Computed properties of Ba2LaRhO6 (C2/m)

Ba2LaRhO6 was derived from Ba2LaIrO6 (C2/m) by replacing Ir by Rh.

How was it computed?
We optimised the atoms and lattice with plane-wave r2SCAN in VASP, keeping the symmetry. For comparison we relaxed it with PBEsol (VASP) and the machine-learned potential MACE-MPA-0.

Computing times, on virtual CPUs of a shared Intel Xeon server
Method | k-points | One run
r2SCAN (VASP) | 7×7×7 | not given
r2SCAN (GPAW) | 7×7×7 | 17 min on 8 CPUs
PBEsol (VASP) | 7×7×7 | not given
HSE06 (VASP) | 4×4×4 | not given
MACE-MPA-0 | n/a | under 1 s on 1 CPU
PBEsol+DMFT (w2dynamics) | 6×6×6 | not given
One run is the wall time to compute the 10-atom cell from scratch, at fixed geometry with those k-points, plus any analysis of its bands, orbitals and charges, which differs between methods. DMFT's k-points and times are for primitive cells, which can have fewer atoms, and one run covers its bands and all the iterations of its loop.

r2SCAN often misses the gap of magnetic compounds like this one. The density of states is a broadened average over interpolated bands, and can be 20% or more from the value at the Fermi level itself. The spins were started parallel, and another order may lie lower.

Where are the atoms?
The crystal is monoclinic (C2/m). Its primitive cell in POSCAR format:
Ba2LaRhO6
1.0
-3.0067 -5.2189 -0.0015
3.0067 -5.2189 -0.0015
0 3.5151 4.9664
O Ba La Rh
6 2 1 1
Direct
0.2729 0.2729 0.2269
0.7271 0.7271 0.7731
0.7541 0.2943 0.2977
0.2459 0.7057 0.7023
0.7057 0.2459 0.7023
0.2943 0.7541 0.2977
0.2479 0.2479 0.7456
0.7521 0.7521 0.2544
0 0 0
0.5 0.5 0.5

What is known of its stability?
At 0 K, MACE-MPA-0 finds a vibration that is very soft or unstable.

What does the calculation predict?
Method | Formation energy (eV/atom) | Spin moment per atom (μB) | Volume per atom (Å³) | Density of states at E_F (states/eV per atom)
r2SCAN | −2.531 | 0.20 | 15.58 | 0.40
PBEsol | −2.377 | 0.20 | 15.21 | 0.40
MACE-MPA-0 | n/a | n/a | 16.12 | n/a

It has no band gap in r2SCAN, and the states at the Fermi level are mainly Rh d and O p. Dynamical mean-field theory (PBEsol+DMFT in w2dynamics; U = 4.5 eV and J = 0.67 eV on Rh d; a static U of 8 eV on O p; no 4f states) describes the paramagnet at 600 K. Such results depend on U and J, and some true Mott insulators stay metals. The paramagnet is a bad metal, in which d electrons of Rh scatter too strongly to form quasiparticles, so it has no mass enhancement. It has unscreened d moments of up to 1.4 μB.